Relaxed structures: In7AlSb8

One point defect at a time was put into In7AlSb8: In vacancy (site 2 of 4); Al-on-Sb antisite (site 4 of 4); Al interstitial. The perfect cell has 32 atoms. Its lattice was held, and the atoms relaxed.

A neutral In vacancy (site 2 of 4) in In7AlSb8 (Amm2), 32-atom cell, relaxed in r2SCAN:
{"group": "Imm2", "cell": {"a": 9.207, "b": 18.409, "c": 12.986}, "sites": [["Al", "4d", 0, 0.2493, 0.4998], ["In", "2a", 0, 0, 0.4992], ["In", "2b", 0, 0.5, 0.0018], ["In", "2b", 0, 0.5, 0.5078], ["In", "4d", 0, 0.2495, 0.9962], ["In", "8e", 0.2408, 0.1259, 0.7595], ["In", "8e", 0.2457, 0.1219, 0.241], ["Sb", "4c", 0.2194, 0, 0.1047], ["Sb", "4c", 0.2496, 0, 0.6301], ["Sb", "4d", 0, 0.1098, 0.8976], ["Sb", "4d", 0, 0.1298, 0.3763], ["Sb", "4d", 0, 0.3706, 0.3813], ["Sb", "4d", 0, 0.3769, 0.8674], ["Sb", "8e", 0.2406, 0.248, 0.6205]]}

A neutral In vacancy (site 2 of 4) in In7AlSb8 (Amm2), 32-atom cell, relaxed in PBEsol:
{"group": "Imm2", "cell": {"a": 9.176, "b": 18.3, "c": 12.93}, "sites": [["Al", "4d", 0, 0.2492, 0.5], ["In", "2a", 0, 0, 0.499], ["In", "2b", 0, 0.5, 0.0015], ["In", "2b", 0, 0.5, 0.51], ["In", "4d", 0, 0.2488, 0.9953], ["In", "8e", 0.2386, 0.1255, 0.7616], ["In", "8e", 0.2451, 0.121, 0.2392], ["Sb", "4c", 0.2122, 0, 0.0996], ["Sb", "4c", 0.2493, 0, 0.6306], ["Sb", "4d", 0, 0.1049, 0.9032], ["Sb", "4d", 0, 0.1295, 0.3752], ["Sb", "4d", 0, 0.3711, 0.3817], ["Sb", "4d", 0, 0.3769, 0.8657], ["Sb", "8e", 0.2412, 0.2474, 0.6208]]}

A neutral In vacancy (site 2 of 4) in In7AlSb8 (Amm2), 32-atom cell, relaxed in r2SCAN+D3(BJ):
{"group": "Imm2", "cell": {"a": 9.159, "b": 18.312, "c": 12.919}, "sites": [["Al", "4d", 0, 0.2508, 0.4998], ["In", "2a", 0, 0, 0.0017], ["In", "2a", 0, 0, 0.5085], ["In", "2b", 0, 0.5, 0.499], ["In", "4d", 0, 0.2505, 0.9958], ["In", "8e", 0.2399, 0.3743, 0.7603], ["In", "8e", 0.2452, 0.3784, 0.2401], ["Sb", "4c", 0.2166, 0.5, 0.1027], ["Sb", "4c", 0.2494, 0.5, 0.6304], ["Sb", "4d", 0, 0.123, 0.8667], ["Sb", "4d", 0, 0.1294, 0.3815], ["Sb", "4d", 0, 0.3703, 0.376], ["Sb", "4d", 0, 0.3917, 0.9001], ["Sb", "8e", 0.2406, 0.2524, 0.6206]]}

A neutral Al-on-Sb antisite (site 4 of 4) in In7AlSb8 (Amm2), 32-atom cell, relaxed in r2SCAN:
32
Lattice="0 -9.2073 0 9.2043 -4.6036 6.4929 -9.2043 -4.6036 6.4929" pbc="T T T"
In 0.012 -4.604 0.009
Sb 2.295 -9.207 1.624
In 2.309 -11.512 3.264
In -2.358 -6.893 3.254
In 2.309 -6.903 3.264
In -2.358 -2.314 3.254
Sb -0.026 -11.488 4.866
Sb 4.601 -11.422 4.945
Sb 4.601 -6.993 4.945
Sb -0.026 -6.926 4.866
Sb -4.633 -11.419 4.95
Sb -4.633 -6.996 4.95
In -4.59 -13.811 6.497
Al -4.604 -9.207 6.505
Al 4.586 -9.207 6.504
In 0.024 -4.604 6.474
In 4.569 -4.604 6.493
In 9.187 -4.604 6.486
In 0.132 -9.207 6.597
Sb -2.378 -9.207 8.03
Al 2.431 -9.207 7.99
Sb -2.287 -13.811 8.128
Sb 6.885 -13.811 8.123
Sb -6.804 -9.207 8.074
Sb 6.803 -9.207 8.054
Sb 2.29 -13.811 8.17
In -2.323 -11.483 9.731
In 2.342 -11.353 9.67
In 2.342 -7.061 9.67
In -2.323 -6.931 9.731
Sb 0.018 -16.116 11.327
Sb 0.018 -11.506 11.327

A neutral Al-on-Sb antisite (site 4 of 4) in In7AlSb8 (Amm2), 32-atom cell, relaxed in PBEsol:
32
Lattice="0 -9.1758 0 9.1499 -4.5879 6.4648 -9.1499 -4.5879 6.4648" pbc="T T T"
In 0.012 -4.588 0.01
Sb 2.28 -9.176 1.619
In -2.345 -6.867 3.237
In -2.345 -2.309 3.237
In 2.295 -11.473 3.251
In 2.295 -6.878 3.251
Sb -0.028 -11.446 4.849
Sb -0.028 -6.905 4.849
Sb -4.609 -11.383 4.927
Sb 4.576 -11.387 4.922
Sb -4.609 -6.969 4.927
Sb 4.576 -6.965 4.922
In 0.028 -4.588 6.446
In -4.563 -13.764 6.467
Al -4.576 -9.176 6.476
Al 4.556 -9.176 6.471
In 4.535 -4.588 6.466
In 9.13 -4.588 6.454
In 0.131 -9.176 6.567
Sb -6.767 -9.176 8.043
Sb -2.356 -9.176 7.995
Al 2.417 -9.176 7.954
Sb 6.764 -9.176 8.019
Sb -2.271 -13.764 8.094
Sb 2.274 -13.764 8.149
Sb 6.841 -13.764 8.09
In 2.328 -11.308 9.625
In 2.328 -7.044 9.625
In -2.307 -11.442 9.687
In -2.307 -6.909 9.687
Sb 0.022 -16.059 11.278
Sb 0.022 -11.469 11.278

A neutral Al-on-Sb antisite (site 4 of 4) in In7AlSb8 (Amm2), 32-atom cell, relaxed in r2SCAN+D3(BJ):
32
Lattice="0 -9.1594 0 9.1561 -4.5797 6.4595 -9.1561 -4.5797 6.4595" pbc="T T T"
In 0.011 -4.58 0.012
Sb 2.283 -9.159 1.616
In 2.301 -11.453 3.248
In -2.347 -6.856 3.238
In 2.301 -6.866 3.248
In -2.347 -2.303 3.238
Sb -0.024 -11.428 4.841
Sb -0.024 -6.891 4.841
Sb -4.612 -11.36 4.924
Sb 4.581 -11.363 4.919
Sb -4.612 -6.959 4.924
Sb 4.581 -6.956 4.919
In 0.028 -4.58 6.443
In -4.566 -13.739 6.462
Al -4.581 -9.159 6.469
Al 4.558 -9.159 6.468
In 4.54 -4.58 6.461
In 9.138 -4.58 6.453
In 0.131 -9.159 6.563
Al 2.424 -9.159 7.944
Sb -6.768 -9.159 8.033
Sb -2.364 -9.159 7.984
Sb 6.765 -9.159 8.012
Sb -2.273 -13.739 8.085
Sb 2.278 -13.739 8.138
Sb 6.847 -13.739 8.083
In 2.326 -11.285 9.619
In 2.326 -7.034 9.619
In -2.311 -11.421 9.679
In -2.311 -6.897 9.679
Sb 0.019 -16.031 11.269
Sb 0.019 -11.447 11.269

A neutral Al interstitial in In7AlSb8 (Amm2), 32-atom cell, relaxed in r2SCAN:
33
Lattice="0 -9.2073 0 9.2043 -4.6036 6.4929 -9.2043 -4.6036 6.4929" pbc="T T T"
In 2.365 -2.359 3.136
In -2.342 -7.036 3.205
In 2.32 -6.971 3.163
In -2.159 -2.453 3.328
Sb 4.602 -11.283 4.837
Sb 0.005 -7.011 4.774
Sb 0.15 -11.595 4.885
Sb -4.602 -11.504 4.872
Sb -4.602 -7.092 4.897
Sb 4.602 -7.006 4.852
In 4.602 -4.485 6.256
Al -4.602 -9.29 6.43
In -4.602 -4.696 6.412
In 0.03 -4.74 6.429
In -0.006 -9.265 6.481
Al 4.602 -9.135 6.526
Sb -6.916 -13.868 8.022
Sb -2.288 -13.868 8.022
Sb -6.788 -9.279 7.997
Sb -2.417 -9.279 7.997
Sb 2.344 -13.959 8.067
Sb 6.86 -13.959 8.067
Sb 2.369 -9.313 8.055
Sb 6.835 -9.313 8.055
Al 4.602 -6.826 8.135
In -2.365 -6.962 9.629
In -2.32 -11.575 9.656
In 2.342 -11.64 9.698
In 2.159 -7.056 9.821
Sb -0.005 -11.615 11.267
Sb -0.15 -16.198 11.378
In -0.03 -9.343 12.922
In 0.006 -13.869 12.974

A neutral Al interstitial in In7AlSb8 (Amm2), 32-atom cell, relaxed in PBEsol:
33
Lattice="0 -9.1758 0 9.1499 -4.5879 6.4648 -9.1499 -4.5879 6.4648" pbc="T T T"
In 2.347 -2.354 3.098
In -2.33 -7.009 3.18
In 2.312 -6.948 3.156
In -2.121 -2.437 3.337
Sb -4.575 -11.464 4.832
Sb 4.575 -11.254 4.788
Sb 0.002 -6.984 4.752
Sb 4.575 -6.978 4.849
Sb 0.18 -11.554 4.884
Sb -4.575 -7.061 4.872
In 4.575 -4.462 6.232
Al -4.575 -9.26 6.39
In -4.575 -4.672 6.371
In 0.041 -4.728 6.409
In 0.005 -9.224 6.456
Al 4.575 -9.134 6.472
Sb 2.342 -13.922 8.042
Sb 6.808 -13.922 8.042
Sb -6.874 -13.813 7.984
Sb -2.276 -13.813 7.984
Sb -6.752 -9.257 7.958
Sb -2.398 -9.257 7.958
Sb 2.368 -9.263 8.029
Sb 6.782 -9.263 8.029
Al 4.575 -6.829 8.108
In 2.33 -11.597 9.645
In -2.312 -11.536 9.621
In -2.347 -6.942 9.563
In 2.121 -7.025 9.801
Sb -0.002 -11.572 11.217
Sb -0.18 -16.142 11.349
In -0.005 -13.812 12.92
In -0.041 -9.316 12.874

A neutral Al interstitial in In7AlSb8 (Amm2), 32-atom cell, relaxed in r2SCAN+D3(BJ):
33
Lattice="0 -9.1594 0 9.1561 -4.5797 6.4595 -9.1561 -4.5797 6.4595" pbc="T T T"
In 2.312 -6.937 3.14
In 2.362 -2.343 3.117
In -2.328 -7.009 3.184
In -2.131 -2.449 3.322
Sb 0.009 -6.982 4.744
Sb -4.578 -11.441 4.835
Sb 4.578 -11.195 4.819
Sb 4.578 -6.961 4.823
Sb 0.166 -11.536 4.87
Sb -4.578 -7.057 4.866
In 4.578 -4.447 6.208
Al -4.578 -9.243 6.39
In -4.578 -4.671 6.366
In 0.038 -4.725 6.394
In -0.005 -9.216 6.454
Al 4.578 -9.06 6.511
Sb 2.34 -13.899 8.027
Sb 6.816 -13.899 8.027
Sb -6.88 -13.796 7.971
Sb -2.276 -13.796 7.971
Sb 2.355 -9.267 8.023
Sb 6.801 -9.267 8.023
Sb -6.749 -9.229 7.954
Sb -2.407 -9.229 7.954
Al 4.578 -6.771 8.11
In 2.328 -11.589 9.644
In -2.312 -11.516 9.6
In -2.362 -6.923 9.576
In 2.131 -7.029 9.782
Sb -0.009 -11.562 11.204
Sb -0.166 -16.115 11.329
In 0.005 -13.796 12.913
In -0.038 -9.305 12.854
